Relaxed structures: CsLaCdTe3

A uniaxial stress strained CsLaCdTe3 along [100]. Positive strain is tensile. The atoms and the rest of the lattice relaxed, so that the only stress is the imposed one.

CsLaCdTe3 (Cmcm), relaxed in HSE06 (VASP):
{"group": "Cmcm", "cell": {"a": 4.689, "b": 17.223, "c": 12.265}, "sites": [["Cd", "4c", 0, 0.4654, 0.25], ["Cs", "4c", 0, 0.251, 0.75], ["La", "4a", 0, 0, 0], ["Te", "4c", 0, 0.0656, 0.25], ["Te", "8f", 0, 0.3771, 0.0572]]}

CsLaCdTe3 (Cmcm), relaxed in PBEsol (VASP):
{"group": "Cmcm", "cell": {"a": 4.614, "b": 16.695, "c": 12.03}, "sites": [["Cd", "4c", 0, 0.4643, 0.25], ["Cs", "4c", 0, 0.2509, 0.75], ["La", "4a", 0, 0, 0], ["Te", "4c", 0, 0.068, 0.25], ["Te", "8f", 0, 0.3727, 0.0553]]}

CsLaCdTe3 (Cmcm), -0.75% uniaxial strain along [100], relaxed in HSE06 (VASP):
{"group": "Cmcm", "cell": {"a": 4.652, "b": 17.274, "c": 12.27}, "sites": [["Cd", "4c", 0, 0.4648, 0.25], ["Cs", "4c", 0, 0.2513, 0.75], ["La", "4a", 0, 0, 0], ["Te", "4c", 0, 0.0655, 0.25], ["Te", "8f", 0, 0.3767, 0.0573]]}

CsLaCdTe3 (Cmcm), -0.75% uniaxial strain along [100], relaxed in PBEsol (VASP):
{"group": "Cmcm", "cell": {"a": 4.58, "b": 16.754, "c": 12.038}, "sites": [["Cd", "4c", 0, 0.4635, 0.25], ["Cs", "4c", 0, 0.2512, 0.75], ["La", "4a", 0, 0, 0], ["Te", "4c", 0, 0.0677, 0.25], ["Te", "8f", 0, 0.3724, 0.0554]]}

CsLaCdTe3 (Cmcm), -0.75% uniaxial strain along [100], relaxed in r2SCAN (VASP):
{"group": "Cmcm", "cell": {"a": 4.662, "b": 17.089, "c": 12.305}, "sites": [["Cd", "4c", 0, 0.462, 0.25], ["Cs", "4c", 0, 0.2529, 0.75], ["La", "4a", 0, 0, 0], ["Te", "4c", 0, 0.0643, 0.25], ["Te", "8f", 0, 0.3743, 0.0564]]}

CsLaCdTe3 (Cmcm), +0.75% uniaxial strain along [100], relaxed in HSE06 (VASP):
{"group": "Cmcm", "cell": {"a": 4.723, "b": 17.166, "c": 12.251}, "sites": [["Cd", "4c", 0, 0.466, 0.25], ["Cs", "4c", 0, 0.2508, 0.75], ["La", "4a", 0, 0, 0], ["Te", "4c", 0, 0.0658, 0.25], ["Te", "8f", 0, 0.3773, 0.057]]}

CsLaCdTe3 (Cmcm), +0.75% uniaxial strain along [100], relaxed in PBEsol (VASP):
{"group": "Cmcm", "cell": {"a": 4.649, "b": 16.631, "c": 12.022}, "sites": [["Cd", "4c", 0, 0.4649, 0.25], ["Cs", "4c", 0, 0.2505, 0.75], ["La", "4a", 0, 0, 0], ["Te", "4c", 0, 0.0682, 0.25], ["Te", "8f", 0, 0.373, 0.0552]]}

CsLaCdTe3 (Cmcm), +0.75% uniaxial strain along [100], relaxed in r2SCAN (VASP):
{"group": "Cmcm", "cell": {"a": 4.732, "b": 16.973, "c": 12.287}, "sites": [["Cd", "4c", 0, 0.4632, 0.25], ["Cs", "4c", 0, 0.2523, 0.75], ["La", "4a", 0, 0, 0], ["Te", "4c", 0, 0.0647, 0.25], ["Te", "8f", 0, 0.3749, 0.0562]]}

CsLaCdTe3 (Cmcm), +1.5% uniaxial strain along [100], relaxed in HSE06 (VASP):
{"group": "Cmcm", "cell": {"a": 4.758, "b": 17.113, "c": 12.241}, "sites": [["Cd", "4c", 0, 0.4665, 0.25], ["Cs", "4c", 0, 0.2506, 0.75], ["La", "4a", 0, 0, 0], ["Te", "4c", 0, 0.066, 0.25], ["Te", "8f", 0, 0.3776, 0.0569]]}

CsLaCdTe3 (Cmcm), +1.5% uniaxial strain along [100], relaxed in PBEsol (VASP):
{"group": "Cmcm", "cell": {"a": 4.684, "b": 16.571, "c": 12.013}, "sites": [["Cd", "4c", 0, 0.4656, 0.25], ["Cs", "4c", 0, 0.2502, 0.75], ["La", "4a", 0, 0, 0], ["Te", "4c", 0, 0.0685, 0.25], ["Te", "8f", 0, 0.3733, 0.0551]]}

CsLaCdTe3 (Cmcm), +1.5% uniaxial strain along [100], relaxed in r2SCAN (VASP):
{"group": "Cmcm", "cell": {"a": 4.767, "b": 16.911, "c": 12.278}, "sites": [["Cd", "4c", 0, 0.4638, 0.25], ["Cs", "4c", 0, 0.252, 0.75], ["La", "4a", 0, 0, 0], ["Te", "4c", 0, 0.0648, 0.25], ["Te", "8f", 0, 0.3751, 0.0561]]}

CsLaCdTe3 (Cmcm), +1.5% uniaxial strain along [100], other dimensions held, relaxed in HSE06 (VASP):
{"group": "Cmcm", "cell": {"a": 4.758, "b": 17.22, "c": 12.26}, "sites": [["Cd", "4c", 0, 0.467, 0.25], ["Cs", "4c", 0, 0.2502, 0.75], ["La", "4a", 0, 0, 0], ["Te", "4c", 0, 0.0659, 0.25], ["Te", "8f", 0, 0.3784, 0.0573]]}

CsLaCdTe3 (Cmcm), +1.5% uniaxial strain along [100], other dimensions held, relaxed in PBEsol (VASP):
{"group": "Cmcm", "cell": {"a": 4.684, "b": 16.695, "c": 12.031}, "sites": [["Cd", "4c", 0, 0.4662, 0.25], ["Cs", "4c", 0, 0.25, 0.75], ["La", "4a", 0, 0, 0], ["Te", "4c", 0, 0.0684, 0.25], ["Te", "8f", 0, 0.3742, 0.0556]]}

CsLaCdTe3 (Cmcm), +1.5% uniaxial strain along [100], other dimensions held, relaxed in r2SCAN (VASP):
{"group": "Cmcm", "cell": {"a": 4.767, "b": 17.03, "c": 12.295}, "sites": [["Cd", "4c", 0, 0.4643, 0.25], ["Cs", "4c", 0, 0.2519, 0.75], ["La", "4a", 0, 0, 0], ["Te", "4c", 0, 0.0647, 0.25], ["Te", "8f", 0, 0.376, 0.0565]]}
